Relaxed structures: BaSrNiBiO6

In BaSrNiBiO6, every Bi atom was replaced by As or Sb. Each began in the structure of BaSrNiBiO6, and the atoms and the lattice relaxed within its symmetry.

BaSrNiBiO6 (F-43m), unstable to distortion according to a learned potential, relaxed in PBEsol (VASP):
{"group": "F-43m", "cell": {"a": 8.077}, "sites": [["Ba", "4c", 0.25, 0.25, 0.25], ["Bi", "4a", 0, 0, 0], ["Ni", "4b", 0, 0, 0.5], ["O", "24f", 0, 0, 0.2633], ["Sr", "4d", 0.25, 0.25, 0.75]]}

BaSrNiSbO6 (F-43m), held on the lattice of BaSrNiBiO6, relaxed in PBEsol (VASP):
{"group": "F-43m", "cell": {"a": 8.077}, "sites": [["Ba", "4c", 0.25, 0.25, 0.25], ["Ni", "4b", 0, 0, 0.5], ["O", "24f", 0, 0, 0.2523], ["Sb", "4a", 0, 0, 0], ["Sr", "4d", 0.25, 0.25, 0.75]]}
